Relaxed structures from a DFT study of interstitial Mg in Si2ON2 (Cmc21)

They can include metastable forms and reference structures, such as a clean host or a free molecule. Learned potentials proposed many of the starting structures, and made any amorphous part.

A periodic cell (MgN32O16Si32, charge +1, net moment 1 μB), relaxed in DD-RSH-CAM:
81
Lattice="8.8846 -5.5009 0 -8.8846 -5.5009 0 0 -5.5009 -9.712" pbc="T T T"
Mg 0.003 -12.839 -9.661
Si -7.301 -10.214 -9.707
Si 7.306 -10.213 -9.707
Si -2.868 -7.432 -9.711
Si 2.873 -7.432 -9.711
O -4.436 -12.661 -9.497
O 4.441 -12.661 -9.496
O 0.003 -9.975 -9.54
O 0.003 -15.577 -9.429
N -1.92 -11.709 -8.978
N 1.925 -11.709 -8.977
N -2.465 -14.438 -8.946
N 2.47 -14.439 -8.946
N -6.869 -11.685 -8.931
N 6.874 -11.685 -8.932
N -2.462 -8.926 -8.939
N 2.468 -8.926 -8.939
Si -1.595 -11.817 -7.264
Si 1.6 -11.817 -7.264
Si -6.009 -9.079 -7.278
Si -2.863 -9.061 -7.273
Si 2.868 -9.061 -7.273
Si 6.014 -9.079 -7.278
Si -1.571 -6.318 -7.28
Si 1.576 -6.319 -7.279
O 0.002 -12.099 -7.163
O -4.435 -9.334 -7.075
O 4.44 -9.334 -7.075
O 0.002 -6.587 -7.084
N -2.467 -13.078 -6.519
N 2.471 -13.079 -6.518
N -6.902 -10.326 -6.514
N -1.981 -10.329 -6.52
N 1.985 -10.329 -6.521
N 6.907 -10.326 -6.514
N -2.448 -7.578 -6.511
N 2.453 -7.579 -6.51
Si -1.574 -10.186 -4.851
Si 1.579 -10.187 -4.852
Si -5.999 -7.428 -4.852
Si -2.852 -7.432 -4.854
Si 2.857 -7.432 -4.853
Si 6.004 -7.428 -4.852
Si -1.569 -4.668 -4.857
Si 1.574 -4.668 -4.857
O 0.002 -9.939 -4.667
O -4.425 -7.161 -4.65
O 4.43 -7.161 -4.65
O 0.003 -4.391 -4.644
N -1.989 -11.676 -4.091
N 1.994 -11.676 -4.09
N -6.409 -8.922 -4.093
N -2.443 -8.922 -4.088
N 2.448 -8.922 -4.088
N 6.414 -8.922 -4.093
N -1.955 -6.172 -4.094
N 1.96 -6.172 -4.093
Si -2.849 -9.077 -2.432
Si 2.854 -9.078 -2.433
Si -7.309 -6.326 -2.432
Si -1.596 -6.295 -2.438
Si 1.601 -6.296 -2.437
Si 7.314 -6.325 -2.432
Si -2.884 -3.554 -2.436
Si 2.889 -3.554 -2.436
O 0.002 -12.108 -2.241
O -4.424 -9.326 -2.218
O 4.429 -9.327 -2.219
O 0.002 -6.539 -2.114
N -1.968 -10.332 -1.659
N 1.973 -10.333 -1.659
N -6.416 -7.576 -1.657
N -2.457 -7.569 -1.669
N 2.463 -7.569 -1.668
N 6.42 -7.575 -1.658
N -2.002 -4.815 -1.665
N 2.008 -4.816 -1.665
Si -2.889 -7.459 -0.014
Si 2.894 -7.459 -0.013
Si -1.593 -4.654 -0.015
Si 1.598 -4.654 -0.015

A periodic cell (MgN32O16Si32), relaxed in DD-RSH-CAM:
81
Lattice="8.8846 -5.5009 0 -8.8846 -5.5009 0 0 -5.5009 -9.712" pbc="T T T"
Si -2.878 -12.943 -9.689
Si 2.832 -12.948 -9.668
Si -7.32 -10.205 -9.691
Si -1.595 -10.205 -9.691
Si 1.558 -10.183 -9.697
Si 7.296 -10.184 -9.697
Si -2.862 -7.448 -9.668
Si 2.848 -7.442 -9.689
O -0.012 -15.461 -9.477
O -4.458 -12.717 -9.452
O -0.018 -9.96 -9.475
O 4.428 -12.619 -9.28
N -2.442 -14.423 -8.913
N 2.439 -14.439 -8.919
N -6.91 -11.683 -8.904
N -2.005 -11.684 -8.904
N 2 -11.661 -8.888
N 6.855 -11.662 -8.888
N -2.469 -8.939 -8.919
N 2.411 -8.921 -8.913
Si -6.026 -9.098 -7.252
Si -2.889 -9.099 -7.252
Si 2.822 -9.069 -7.268
Si 6.031 -9.069 -7.269
Si 1.551 -11.853 -7.229
Si -1.593 -11.825 -7.244
Mg 4.432 -11.697 -7.196
O 4.427 -9.505 -7.194
Si -1.581 -6.353 -7.23
Si 1.563 -6.323 -7.244
O -4.458 -9.444 -7.105
O -0.014 -12.148 -7.036
O -0.017 -6.646 -7.036
N 2.637 -13.029 -6.554
N -2.667 -7.529 -6.554
N -2.511 -13.084 -6.489
N 1.989 -10.351 -6.49
N 6.862 -10.353 -6.49
N -6.959 -10.316 -6.488
N -1.955 -10.317 -6.488
N 2.481 -7.582 -6.489
O -4.458 -6.103 -5.311
Si 1.61 -10.225 -4.799
Si -1.579 -10.146 -4.806
Si 2.849 -7.427 -4.809
Si 6.005 -7.428 -4.809
Si -5.637 -7.326 -4.788
Si -3.278 -7.328 -4.787
Si -1.642 -4.725 -4.8
Si 1.548 -4.644 -4.806
O 0.024 -9.991 -4.627
O 4.427 -7.178 -4.624
O -0.056 -4.488 -4.635
N -1.999 -11.67 -4.062
N -6.46 -8.89 -4.081
N -2.458 -8.89 -4.081
N 1.968 -6.168 -4.062
N 2.072 -11.694 -4.049
N 2.447 -8.919 -4.05
N 6.407 -8.921 -4.049
N -2.103 -6.194 -4.048
Si -2.887 -9.07 -2.445
Si 2.85 -9.083 -2.391
Si -7.301 -6.347 -2.427
Si -1.614 -6.348 -2.427
Si 1.556 -6.316 -2.405
Si 7.298 -6.317 -2.406
Si -2.881 -3.583 -2.391
Si 2.855 -3.568 -2.446
O -0.007 -12.091 -2.221
O -4.458 -9.36 -2.191
O 4.427 -9.323 -2.162
O -0.024 -6.591 -2.222
N -2.002 -10.333 -1.635
N 1.967 -10.345 -1.633
N -6.436 -7.593 -1.625
N -2.48 -7.594 -1.625
N 2.465 -7.572 -1.617
N 6.39 -7.574 -1.618
N -1.998 -4.845 -1.632
N 1.97 -4.83 -1.635

A periodic cell (MgN32O16Si32, charge -1, net moment 1 μB), relaxed in DD-RSH-CAM:
81
Lattice="8.8846 -5.5009 0 -8.8846 -5.5009 0 0 -5.5009 -9.712" pbc="T T T"
Si -2.874 -12.941 -9.685
Si 2.829 -12.943 -9.673
Si -7.316 -10.201 -9.696
Si -1.599 -10.199 -9.695
Si 1.556 -10.18 -9.706
Si 7.298 -10.179 -9.707
Si -2.86 -7.442 -9.673
Si 2.844 -7.441 -9.685
O -0.009 -15.455 -9.486
O -4.457 -12.722 -9.456
O -0.021 -9.954 -9.486
O 4.427 -12.62 -9.3
N -2.437 -14.421 -8.909
N 2.428 -14.432 -8.93
N -6.902 -11.675 -8.901
N -2.013 -11.674 -8.901
N 1.983 -11.658 -8.907
N 6.871 -11.657 -8.908
N -2.458 -8.93 -8.929
N 2.407 -8.92 -8.91
Si -6.018 -9.078 -7.257
Si -2.898 -9.077 -7.256
Si 2.822 -9.074 -7.266
Si 6.032 -9.073 -7.266
Si 1.549 -11.855 -7.241
Si -1.605 -11.811 -7.241
O -4.458 -9.472 -7.206
O 4.427 -9.501 -7.19
Si -1.58 -6.353 -7.242
Si 1.573 -6.311 -7.242
Mg 4.428 -11.755 -7.107
O -0.025 -12.129 -7.045
O -0.006 -6.628 -7.045
N 2.632 -13.014 -6.582
N -2.662 -7.512 -6.582
N -2.516 -13.081 -6.491
N -6.943 -10.308 -6.487
N -1.973 -10.307 -6.486
N 1.977 -10.348 -6.498
N 6.877 -10.347 -6.498
N 2.484 -7.581 -6.491
O -4.457 -6.04 -5.248
Si 1.604 -10.249 -4.802
Si -1.591 -10.142 -4.804
Si 2.845 -7.438 -4.808
Si 6.008 -7.437 -4.808
Si -1.634 -4.746 -4.803
Si 1.56 -4.641 -4.805
Si -5.56 -7.363 -4.727
Si -3.355 -7.362 -4.723
O 0.014 -9.985 -4.637
O 4.426 -7.193 -4.619
O -0.045 -4.478 -4.643
N -2 -11.675 -4.066
N 2.044 -11.717 -4.059
N -6.445 -8.907 -4.062
N -2.468 -8.904 -4.062
N 2.438 -8.93 -4.054
N 6.415 -8.929 -4.054
N -2.072 -6.214 -4.059
N 1.967 -6.175 -4.066
Si -2.907 -9.051 -2.437
Si 2.848 -9.087 -2.398
Si -7.302 -6.353 -2.437
Si -1.613 -6.351 -2.436
Si 1.559 -6.309 -2.406
Si 7.295 -6.308 -2.406
Si -2.879 -3.585 -2.398
Si 2.876 -3.552 -2.437
O -0.012 -12.083 -2.215
O 4.427 -9.318 -2.171
O -0.019 -6.582 -2.213
O -4.458 -9.405 -2.115
N -2.002 -10.325 -1.639
N 1.97 -10.349 -1.637
N -6.463 -7.598 -1.605
N -2.452 -7.597 -1.605
N 2.466 -7.573 -1.627
N 6.388 -7.572 -1.627
N -2 -4.846 -1.636
N 1.972 -4.826 -1.638

A periodic cell (MgN32O16Si32, charge -2), relaxed in DD-RSH-CAM:
81
Lattice="8.8846 -5.5009 0 -8.8846 -5.5009 0 0 -5.5009 -9.712" pbc="T T T"
Si -1.569 -10.166 -9.703
O 4.481 -12.658 -9.577
O 0.039 -15.404 -9.504
O -4.425 -12.679 -9.536
O 0.018 -9.936 -9.487
N -2.416 -14.417 -8.939
N 2.478 -14.416 -8.948
N -6.871 -11.664 -8.933
N -1.961 -11.664 -8.92
N 1.997 -11.676 -8.933
N 6.934 -11.65 -8.929
N -2.43 -8.894 -8.941
N 2.477 -8.916 -8.939
Si -1.597 -11.768 -7.251
Si 1.611 -11.818 -7.264
Si 2.893 -9.059 -7.288
Si 6.057 -9.055 -7.289
Si -6.025 -9.03 -7.273
Si -2.856 -8.983 -7.268
Si -1.571 -6.323 -7.257
Si 1.609 -6.315 -7.284
O -4.441 -9.257 -7.129
O 4.474 -9.3 -7.091
O 0.031 -6.539 -7.068
O -0.003 -12.065 -6.913
N -2.428 -13.065 -6.497
N 2.294 -13.136 -6.451
N -6.815 -10.355 -6.51
N -2.001 -10.281 -6.512
N 2.018 -10.318 -6.523
N 6.931 -10.302 -6.518
N 2.486 -7.578 -6.505
N -2.446 -7.541 -6.479
Mg 0.544 -13.174 -4.892
Si -1.561 -4.693 -4.859
Si 1.699 -4.69 -4.856
Si 1.599 -10.176 -4.846
Si -1.584 -10.101 -4.839
Si -3.22 -7.363 -4.762
Si 2.912 -7.443 -4.846
Si 6.077 -7.385 -4.819
O 0.073 -4.298 -4.788
O 0.019 -9.824 -4.704
Si -5.553 -7.322 -4.73
O 4.488 -7.136 -4.647
N -1.84 -11.655 -4.129
N 1.931 -11.706 -4.15
N -6.36 -8.895 -4.099
N -2.551 -8.91 -4.089
N 2.521 -8.934 -4.086
N 6.489 -8.898 -4.093
N -1.992 -6.156 -4.11
N 2.012 -6.184 -4.084
O -4.41 -7.091 -3.514
O 0.041 -2.095 -3.052
Si 7.751 -6.409 -2.453
Si -1.596 -6.325 -2.451
Si -2.875 -9.098 -2.409
Si 2.91 -9.102 -2.408
Si -7.637 -6.423 -2.44
Si 1.588 -6.316 -2.418
Si -2.774 -3.514 -2.412
Si 2.877 -3.517 -2.407
O 0.003 -6.546 -2.285
O 4.516 -9.205 -2.233
O -4.456 -9.367 -2.094
N 2.055 -10.36 -1.669
N -1.947 -10.347 -1.687
N 2.455 -7.584 -1.661
N 6.605 -7.556 -1.65
N 1.992 -4.828 -1.66
N -6.548 -7.585 -1.623
N -2.387 -7.601 -1.634
N -1.974 -4.834 -1.647
Si -2.837 -7.437 -0.005
Si 2.895 -7.436 -0.01
Si -7.272 -4.685 -0.042
Si 1.597 -4.672 -0.003
Si 7.347 -4.683 -0.049
Si -2.799 -1.894 -0.033
Si 2.866 -1.914 -0.027

A periodic cell (MgN32O16Si32, charge -3, net moment 1 μB), relaxed in DD-RSH-CAM:
81
Lattice="8.8846 -5.5009 0 -8.8846 -5.5009 0 0 -5.5009 -9.712" pbc="T T T"
Si -7.307 -10.105 -9.675
Si 2.782 -7.412 -9.671
O -0.017 -15.383 -9.55
Si 2.825 -12.825 -9.627
Si 1.512 -10.186 -9.641
O -4.522 -12.748 -9.525
O 4.429 -12.59 -9.549
O -0.078 -9.936 -9.529
N -2.183 -11.635 -9.091
N -2.499 -14.422 -9.01
N 6.913 -11.651 -8.989
N -2.531 -8.88 -9.046
N 2.422 -14.345 -8.891
N -6.897 -11.6 -8.9
N 2.319 -8.86 -8.887
N 2.016 -11.58 -8.816
O -0.129 -12.229 -7.791
Si -1.66 -11.808 -7.453
Si -2.864 -9.068 -7.357
Si 2.819 -9.057 -7.254
Si 5.974 -9.065 -7.348
Si -1.576 -6.306 -7.317
O 4.401 -9.392 -7.16
Si -6.049 -8.988 -7.235
Si 1.6 -6.278 -7.235
Si 1.278 -11.786 -7.066
O -4.466 -9.243 -7.106
O 0.014 -6.553 -7.102
N -1.943 -10.314 -6.795
N -2.615 -13.04 -6.653
N 6.913 -10.297 -6.568
N -2.448 -7.567 -6.569
N 2.357 -13.046 -6.459
N -6.897 -10.288 -6.468
N 2.523 -7.52 -6.476
N 1.911 -10.245 -6.447
Si -0.133 -12.697 -5.041
Mg -1.351 -10.036 -4.955
Si -2.927 -7.441 -4.895
Si 6.104 -7.44 -4.932
Si -1.577 -4.681 -4.888
Si -6.052 -7.378 -4.82
Si 3 -7.365 -4.814
O -4.486 -7.059 -4.821
Si 1.595 -4.663 -4.8
Si 1.659 -10.087 -4.74
O 4.564 -7.002 -4.645
O 0.007 -4.693 -4.571
O 0.275 -9.608 -4.218
N 6.319 -8.982 -4.154
N -1.722 -11.863 -4.143
N -2.688 -8.87 -4.101
N 2.729 -8.867 -4.06
N -2.036 -6.172 -4.141
N -6.395 -8.903 -4.034
N 2.084 -6.138 -4.03
N 2.202 -11.548 -3.946
Si -2.942 -9.039 -2.493
Si -1.607 -6.317 -2.493
Si 7.363 -6.278 -2.465
Si -2.848 -3.529 -2.468
Si 2.929 -8.99 -2.37
Si 1.56 -6.295 -2.402
Si -7.267 -6.224 -2.373
Si 2.827 -3.543 -2.361
O -0.023 -6.586 -2.275
O 0.042 -11.928 -2.091
O -4.498 -9.314 -2.083
O 4.49 -9.238 -2.074
N -2.03 -10.304 -1.717
N -2.513 -7.554 -1.713
N 6.462 -7.535 -1.708
N -1.963 -4.797 -1.745
N 2.059 -10.255 -1.591
N -6.489 -7.551 -1.61
N 2.435 -7.524 -1.594
N 1.92 -4.798 -1.612
Si -2.947 -7.44 -0.079
Si -1.657 -4.671 -0.057
Si 7.289 -4.657 -0.064
Si -2.887 -1.888 -0.06

A periodic cell (MgN32O16Si32, charge -4), relaxed in DD-RSH-CAM:
81
Lattice="8.8846 -5.5009 0 -8.8846 -5.5009 0 0 -5.5009 -9.712" pbc="T T T"
Si 2.853 -12.819 -9.655
Si -1.645 -10.223 -9.696
Si 1.525 -10.165 -9.668
Si -7.31 -10.096 -9.682
Si 2.807 -7.394 -9.681
O 4.453 -12.602 -9.556
O -0.018 -15.386 -9.543
O -4.502 -12.721 -9.535
O -0.057 -9.93 -9.523
N -2.532 -14.46 -9.003
N -2.097 -11.677 -8.99
N 6.928 -11.667 -8.968
N -2.518 -8.894 -9.025
N 2.432 -14.335 -8.914
N -6.892 -11.59 -8.907
N 2.074 -11.549 -8.862
N 2.323 -8.84 -8.905
O -0.033 -12.338 -7.856
Si 5.891 -9.093 -7.352
Si -2.857 -9.081 -7.343
Si 2.8 -9.076 -7.268
Si -6.031 -8.98 -7.257
Si -1.581 -6.303 -7.29
Si -1.539 -11.902 -7.202
O 4.34 -9.547 -7.193
Si 1.607 -6.274 -7.24
Si 1.337 -11.807 -7.146
O -4.463 -9.263 -7.115
O 0.019 -6.545 -7.088
N -1.944 -10.304 -6.786
N 6.016 -7.554 -6.733
N 6.888 -10.296 -6.556
N 2.44 -13.016 -6.507
N -6.897 -10.271 -6.485
N 1.864 -10.25 -6.468
N -2.464 -7.56 -6.55
N 2.535 -7.526 -6.492
Si -0.316 -12.601 -5.267
Si 6.161 -7.444 -4.989
Mg -1.384 -10.05 -4.946
Si -2.933 -7.431 -4.871
Si -1.59 -4.664 -4.88
Si 1.63 -10.077 -4.757
Si -6.073 -7.354 -4.843
Si 3.035 -7.362 -4.827
O -4.497 -7.056 -4.781
Si 1.585 -4.651 -4.817
O 4.584 -7.023 -4.615
O 0.002 -4.67 -4.581
O 0.253 -9.585 -4.234
N -1.779 -11.828 -4.079
N 6.329 -8.981 -4.124
N -6.434 -8.872 -4.051
N 2.718 -8.866 -4.077
N -2.681 -8.848 -4.065
N -2.039 -6.16 -4.117
N 2.092 -6.128 -4.056
N 2.175 -11.535 -3.962
Si -2.932 -9.027 -2.459
Si -1.608 -6.315 -2.464
Si 2.935 -8.984 -2.389
Si 1.568 -6.28 -2.426
Si 7.35 -6.279 -2.441
Si -7.27 -6.208 -2.385
Si -2.835 -3.535 -2.444
Si 2.826 -3.517 -2.383
O -0.011 -6.575 -2.287
O 0.046 -11.942 -2.107
O -4.505 -9.299 -2.094
O 4.489 -9.239 -2.074
N -2.035 -10.307 -1.685
N -2.491 -7.555 -1.665
N 6.483 -7.55 -1.676
N -1.97 -4.811 -1.693
N 2.049 -10.238 -1.601
N -6.478 -7.529 -1.621
N 2.451 -7.508 -1.619
N 1.921 -4.777 -1.641
Si -2.904 -7.423 -0.007
Si 7.281 -4.665 -0.039
Si -2.86 -1.91 -0.039

A periodic cell (MgN32O16Si32, charge +1, net moment 1 μB), relaxed in HSE06:
81
Lattice="8.8846 -5.5009 0 -8.8846 -5.5009 0 0 -5.5009 -9.712" pbc="T T T"
O -0.021 -15.365 -9.466
O -4.445 -12.588 -9.478
O 0.016 -9.862 -9.466
O 4.44 -12.669 -9.369
N -2.509 -14.431 -8.955
N 2.463 -14.446 -8.962
N -6.946 -11.685 -8.957
N -1.943 -11.684 -8.956
N 1.949 -11.693 -8.969
N 6.93 -11.692 -8.968
N -2.467 -8.946 -8.962
N 2.505 -8.93 -8.954
Si -1.568 -11.829 -7.286
Si 1.543 -11.809 -7.302
Mg 4.44 -11.802 -7.27
Si -6.033 -9.106 -7.302
Si -2.858 -9.105 -7.302
Si 2.858 -9.05 -7.279
Si 6.021 -9.049 -7.279
Si -1.548 -6.309 -7.301
Si 1.563 -6.327 -7.287
O -4.445 -9.369 -7.074
O 0.001 -12.163 -7.033
O -0.006 -6.662 -7.033
O 4.44 -9.251 -6.921
N 2.547 -13.041 -6.564
N -2.554 -7.54 -6.563
N -2.466 -13.062 -6.517
N -6.948 -10.318 -6.527
N -1.942 -10.318 -6.528
N 1.939 -10.313 -6.529
N 6.94 -10.313 -6.531
N 2.461 -7.56 -6.518
Si -1.577 -10.181 -4.851
Si 1.558 -10.166 -4.851
Si 2.871 -7.424 -4.855
Si 6.01 -7.423 -4.854
Si -1.563 -4.665 -4.852
Si 1.572 -4.68 -4.85
Si -6.035 -7.427 -4.844
Si -2.854 -7.426 -4.843
O -4.444 -7.069 -4.705
O -0.011 -9.849 -4.608
O 4.44 -7.1 -4.619
O 0.006 -4.348 -4.609
N -1.961 -11.679 -4.096
N 1.936 -11.685 -4.106
N -6.386 -8.931 -4.106
N -2.503 -8.931 -4.107
N 2.49 -8.934 -4.102
N 6.39 -8.934 -4.103
N -1.939 -6.183 -4.105
N 1.956 -6.179 -4.097
Si -2.875 -9.075 -2.427
Si 2.872 -9.096 -2.436
Si -7.333 -6.335 -2.429
Si -1.557 -6.335 -2.428
Si 1.58 -6.33 -2.43
Si 7.299 -6.331 -2.429
Si -2.878 -3.595 -2.436
Si 2.869 -3.575 -2.427
O -0.017 -12.163 -2.186
O -4.445 -9.389 -2.193
O 4.44 -9.432 -2.189
O 0.012 -6.662 -2.186
N -1.963 -10.324 -1.677
N 1.931 -10.325 -1.679
N -6.4 -7.57 -1.675
N -2.49 -7.57 -1.674
N 2.518 -7.575 -1.682
N 6.361 -7.576 -1.681
N -1.937 -4.824 -1.68
N 1.957 -4.823 -1.676
Si 2.844 -7.455 -0.016
Si -2.876 -7.418 -0.003
Si -7.34 -4.688 -0.012
Si -1.55 -4.688 -0.013
Si 1.585 -4.668 -0.009
Si 7.294 -4.668 -0.01
Si -2.849 -1.953 -0.015
Si 2.872 -1.917 -0.005

A periodic cell (MgN32O16Si32, charge -4), relaxed in r2SCAN:
81
Lattice="8.8846 -5.5009 0 -8.8846 -5.5009 0 0 -5.5009 -9.712" pbc="T T T"
Si 2.857 -12.806 -9.651
Si -1.648 -10.214 -9.704
Si 1.519 -10.151 -9.67
Si -7.315 -10.079 -9.678
Si 2.806 -7.378 -9.681
O -0.026 -15.317 -9.506
O -4.504 -12.638 -9.503
O 4.458 -12.528 -9.513
O -0.064 -9.858 -9.483
N -2.581 -14.472 -9.022
N -2.073 -11.684 -9.014
N 6.969 -11.677 -8.984
N -2.565 -8.905 -9.041
N 2.464 -14.335 -8.919
N -6.933 -11.591 -8.915
N 2.046 -11.547 -8.86
N 2.357 -8.841 -8.916
O -0.039 -12.453 -7.883
Si 5.879 -9.101 -7.356
Si -2.856 -9.095 -7.345
Si 2.802 -9.087 -7.266
Si -6.028 -8.985 -7.252
Si -1.579 -6.311 -7.294
Si -1.542 -11.92 -7.212
Si 1.316 -11.826 -7.153
O 4.337 -9.622 -7.153
Si 1.606 -6.284 -7.236
O -4.462 -9.332 -7.066
O 0.019 -6.611 -7.038
N -1.892 -10.296 -6.807
N 5.967 -7.545 -6.757
N 6.922 -10.284 -6.572
N -2.502 -7.555 -6.569
N 2.469 -13 -6.517
N -6.934 -10.262 -6.493
N 1.813 -10.241 -6.479
N 2.574 -7.522 -6.503
Si -0.31 -12.627 -5.285
Mg -1.367 -10.033 -4.951
Si 6.191 -7.435 -5.011
Si -2.94 -7.433 -4.88
Si -1.59 -4.661 -4.881
Si 1.62 -10.047 -4.759
Si 3.065 -7.351 -4.831
Si -6.071 -7.337 -4.844
Si 1.591 -4.647 -4.813
O -4.495 -6.979 -4.747
O 4.615 -6.958 -4.593
O 0.004 -4.634 -4.513
O 0.251 -9.506 -4.205
N -1.739 -11.817 -4.086
N 6.297 -8.986 -4.14
N -6.406 -8.867 -4.06
N -2.733 -8.881 -4.098
N 2.769 -8.872 -4.092
N -2.008 -6.181 -4.135
N 2.085 -6.136 -4.065
N 2.126 -11.527 -3.974
Si -2.94 -9.046 -2.475
Si -1.604 -6.325 -2.47
Si -2.839 -3.542 -2.452
Si 2.944 -8.993 -2.391
Si 1.57 -6.29 -2.427
Si 7.352 -6.285 -2.441
Si -7.274 -6.21 -2.379
Si 2.829 -3.525 -2.383
O -0.008 -6.643 -2.251
O 0.045 -12.005 -2.062
O -4.505 -9.373 -2.06
O 4.492 -9.311 -2.03
N -2.001 -10.297 -1.7
N -2.531 -7.553 -1.692
N 6.444 -7.54 -1.691
N -1.93 -4.802 -1.713
N 1.883 -4.768 -1.653
N 2.015 -10.225 -1.609
N -6.44 -7.519 -1.633
N 2.492 -7.499 -1.627
Si -2.912 -7.419 -0.02
Si 7.279 -4.654 -0.042
Si -2.864 -1.901 -0.041

A periodic cell (MgN32O16Si32, charge +1, net moment 1 μB), relaxed in DD-RSH-CAM:
81
Lattice="8.8846 -5.5009 0 -8.8846 -5.5009 0 0 -5.5009 -9.712" pbc="T T T"
O -0.018 -15.43 -9.503
O -4.444 -12.654 -9.522
O 0.014 -9.928 -9.503
O 4.44 -12.72 -9.392
N 1.98 -11.684 -8.951
N 6.901 -11.683 -8.951
N -2.478 -14.424 -8.943
N 2.432 -14.436 -8.948
N -6.912 -11.677 -8.943
N -1.976 -11.677 -8.943
N -2.437 -8.936 -8.948
N 2.473 -8.922 -8.943
Si -1.58 -11.821 -7.282
Si 1.543 -11.796 -7.297
Si -6.041 -9.096 -7.299
Si -2.849 -9.096 -7.299
Si 2.857 -9.042 -7.277
Si 6.022 -9.042 -7.277
Si -1.548 -6.295 -7.297
Si 1.575 -6.32 -7.282
Mg 4.44 -11.926 -7.23
O -0.005 -12.091 -7.067
O -4.445 -9.275 -7.11
O 0 -6.59 -7.068
O 4.439 -9.168 -6.993
N 2.517 -13.043 -6.552
N -2.522 -7.543 -6.552
N -2.432 -13.072 -6.503
N -6.912 -10.324 -6.512
N -1.978 -10.324 -6.512
N 1.972 -10.319 -6.518
N 6.907 -10.319 -6.519
N 2.427 -7.571 -6.503
Si 2.865 -7.431 -4.852
Si 6.015 -7.431 -4.852
Si -1.572 -4.673 -4.851
Si -1.58 -10.191 -4.846
Si 1.568 -10.174 -4.85
Si -6.042 -7.436 -4.839
Si -2.847 -7.436 -4.838
Si 1.575 -4.69 -4.845
O -4.444 -7.152 -4.742
O 4.44 -7.166 -4.657
O -0.007 -9.921 -4.647
O 0.003 -4.42 -4.647
N -1.993 -11.673 -4.082
N 1.97 -11.678 -4.092
N -6.426 -8.922 -4.093
N -2.464 -8.923 -4.092
N 2.461 -8.926 -4.088
N 6.419 -8.927 -4.088
N -1.974 -6.176 -4.092
N 1.989 -6.172 -4.082
Si -2.868 -9.067 -2.424
Si 2.866 -9.085 -2.43
Si -7.327 -6.324 -2.425
Si -1.563 -6.325 -2.425
Si 1.586 -6.321 -2.425
Si 7.293 -6.322 -2.425
Si -2.872 -3.584 -2.431
Si 2.863 -3.567 -2.424
O -0.017 -12.09 -2.222
O 4.439 -9.357 -2.219
O -4.445 -9.314 -2.238
O 0.012 -6.589 -2.222
N -1.997 -10.331 -1.66
N 1.963 -10.331 -1.665
N -6.436 -7.579 -1.663
N -2.454 -7.579 -1.662
N 2.486 -7.58 -1.665
N 6.393 -7.581 -1.664
N -1.969 -4.83 -1.666
N 1.992 -4.83 -1.659
Si 2.841 -7.457 -0.009
Si -2.87 -7.428 -0.003
Si -7.332 -4.696 -0.007
Si -1.558 -4.696 -0.008
Si 1.588 -4.675 -0.003
Si 7.291 -4.675 -0.004
Si -2.846 -1.956 -0.008
Si 2.866 -1.926 -0.004

A periodic cell (MgN32O16Si32, charge +1, atomic moments summing to 0.4 μB), relaxed in r2SCAN:
81
Lattice="8.8846 -5.5009 0 -8.8846 -5.5009 0 0 -5.5009 -9.712" pbc="T T T"
O -0.028 -15.351 -9.46
O -4.444 -12.559 -9.479
O 0.024 -9.848 -9.461
O 4.44 -12.679 -9.35
N 2.461 -14.45 -8.965
N -2.535 -14.433 -8.956
N -6.963 -11.69 -8.959
N -1.925 -11.69 -8.96
N 1.947 -11.694 -8.973
N 6.93 -11.694 -8.973
N -2.467 -8.95 -8.963
N 2.53 -8.933 -8.957
Mg 4.441 -11.875 -7.262
Si -1.558 -11.831 -7.286
Si 1.551 -11.806 -7.304
Si -6.036 -9.114 -7.306
Si -2.854 -9.115 -7.304
Si 2.866 -9.051 -7.276
Si 6.014 -9.051 -7.275
Si -1.555 -6.305 -7.305
Si 1.553 -6.33 -7.286
O -4.445 -9.382 -7.077
O 0.011 -12.174 -7.026
O -0.016 -6.674 -7.028
O 4.44 -9.21 -6.875
N 2.57 -13.036 -6.573
N -2.575 -7.534 -6.573
N -2.459 -13.059 -6.522
N -6.964 -10.315 -6.528
N -1.926 -10.315 -6.526
N 1.93 -10.308 -6.533
N 6.949 -10.309 -6.531
N 2.454 -7.559 -6.522
Si 1.558 -10.163 -4.852
Si 2.87 -7.423 -4.861
Si 6.009 -7.423 -4.862
Si -1.563 -4.661 -4.851
Si -1.576 -10.181 -4.846
Si -6.037 -7.423 -4.844
Si -2.853 -7.424 -4.844
Si 1.572 -4.681 -4.847
O -4.445 -7.055 -4.708
O -0.01 -9.843 -4.59
O 4.44 -7.088 -4.622
O 0.006 -4.341 -4.591
N -1.957 -11.684 -4.1
N 1.926 -11.687 -4.109
N -6.379 -8.931 -4.113
N -2.51 -8.93 -4.112
N 2.5 -8.936 -4.106
N 6.38 -8.936 -4.104
N -1.931 -6.186 -4.11
N 1.951 -6.183 -4.099
Si -2.873 -9.076 -2.429
Si 2.872 -9.097 -2.437
Si -7.336 -6.335 -2.429
Si -1.554 -6.335 -2.43
Si 1.584 -6.33 -2.431
Si 7.295 -6.33 -2.431
Si -2.878 -3.597 -2.436
Si 2.869 -3.575 -2.43
O -0.02 -12.169 -2.18
O -4.445 -9.393 -2.197
O 4.439 -9.443 -2.182
O 0.015 -6.669 -2.179
N -1.96 -10.322 -1.676
N 1.92 -10.322 -1.683
N -6.395 -7.569 -1.678
N -2.494 -7.569 -1.679
N 2.529 -7.572 -1.685
N 6.351 -7.572 -1.685
N -1.925 -4.821 -1.683
N 1.955 -4.821 -1.678
Si 2.842 -7.457 -0.017
Si -2.877 -7.412 -0.006
Si -7.348 -4.688 -0.013
Si -1.542 -4.688 -0.013
Si 1.595 -4.664 -0.008
Si 7.285 -4.663 -0.007
Si -2.848 -1.957 -0.017
Si 2.873 -1.911 -0.006
